Relaxed structures: LiCaAlF6

The Li and Al atoms of LiCaAlF6 were arranged in different patterns on the sites that they share. All patterns used one cell of 18 atoms with 4 of these sites, and the atoms and the lattice relaxed.

LiCaAlF6 (P312), relaxed in PBEsol (VASP):
{"group": "P312", "cell": {"a": 4.997, "c": 4.826}, "sites": [["Al", "1f", "2/3", "1/3", 0.5], ["Ca", "1a", 0, 0, 0], ["F", "6l", 0.3741, 0.0277, 0.286], ["Li", "1d", "1/3", "2/3", 0.5]]}

LiCaAlF6 (P-31m), unstable to distortion according to a learned potential, relaxed in PBEsol (VASP):
{"group": "P-31m", "cell": {"a": 5.072, "c": 9.629}, "sites": [["Al", "2d", "1/3", "2/3", 0.5], ["Ca", "2e", 0, 0, 0.1854], ["F", "6k", 0, 0.3716, 0.4029], ["F", "6k", 0, 0.3917, 0.8737], ["Li", "2c", "1/3", "2/3", 0]]}
